Li3GaH6 (C2/m)

Li3GaH6 was built from Li3RhH6 (C2/m) by replacing Rh by Ga.

Method
The geometry is from r2SCAN (VASP, 520 eV cutoff) under symmetry constraints. Single-point runs followed with the hybrid HSE06 (VASP). Values from PBEsol (VASP) follow a separate relaxation.

Computing times, on virtual CPUs of a shared Intel Xeon server
Method | k-points | One run
r2SCAN (VASP) | 8×8×8 | not given
r2SCAN (GPAW) | 8×8×8 | 2.7 min on 2 CPUs
PBEsol (VASP) | 8×8×8 | not given
MS1 (VASP) | 8×8×8 | not given
MS2 (GPAW) | 8×8×8 | 3.5 min on 2 CPUs
HSE06 (VASP) | 8×8×8 | not given
DD-r2SCANH (VASP) | 5×5×5 | not given
RPA@r2SCAN (VASP) | n/a | not given
HSE06+BSE (VASP) | 7×7×7 | not given
One run is the wall time to compute the 10-atom cell from scratch, at fixed geometry with those k-points, plus any analysis of its bands, orbitals and charges, which differs between methods. HSE06 (VASP) takes its exact exchange from every second k-point along each axis. One run of DD-r2SCANH (VASP) leaves out the run for its permittivity. The time of a method with +BSE in its name includes its semilocal bands and screening, but not the run whose gap it borrows. The RPA's time for a cell covers about twenty starts of its program, on the primitive cell and several k-meshes, which count as one run.

Structure
data_Li3GaH6
_symmetry_space_group_name_H-M 'C2/m'
_symmetry_Int_Tables_number 12
_cell_length_a 8.521
_cell_length_b 5.005
_cell_length_c 4.704
_cell_angle_alpha 90
_cell_angle_beta 122.9
_cell_angle_gamma 90
loop_
_atom_site_label
_atom_site_fract_x
_atom_site_fract_y
_atom_site_fract_z
H1 0.2743 0 0.1277
H2 0.078 0.2559 0.3394
Li1 0 0 0
Li2 0.2526 0 0.7025
Ga1 0 0.5 0.5

Ga has 6 H at 1.75 to 1.76 Å.

Properties
Property | r2SCAN | HSE06 | PBEsol
Band gap (eV) | 1.54 | 2.02 | 0.72
Formation energy (eV/atom) | −0.197 | n/a | −0.168
Volume per atom (Å³) | 8.42 | n/a | 8.32
Harmonic-mean electron mass (m_e) | 0.488 | n/a | 0.461
Harmonic-mean hole mass (m_e) | 0.45 | n/a | 0.42

In r2SCAN the gap is indirect; the valence edge is mainly H s; the conduction edge is mainly Ga s. In GPAW, r2SCAN gives a volume per atom of 8.63 Å³. The hybrid DD-r2SCANH in the program VASP disagrees on the band gap, giving 2.79 eV. Excitons were added by the Bethe-Salpeter equation (HSE06+BSE, in VASP), on r2SCAN bands moved rigidly to the gap of HSE06. The equation's k-mesh and limited bands can put its refractive index 5% off, or 10% near the absorption edge. HSE06's gap is often 1 to 3 eV too narrow in a wide-gap crystal, and about 1 eV in a thin film, which puts the excitons too low by as much, and an index up to 15% too high. In HSE06+BSE, the mean refractive index at 589 nm is 2.36.

Stability
At 0 K, the machine-learned potential PET-OMat-S finds it unstable, with imaginary vibration in a supercell of 80 atoms (down to 100i cm⁻¹). The RPA's numerical error is about 5 meV per atom in a crystal with a clear gap and 15 in one without (40 in a magnetic metal), or at times three times that, so it doesn't resolve smaller differences. In RPA@r2SCAN (VASP), at the r2SCAN geometry, this crystal's formation energy from the elements is −0.165 eV/atom.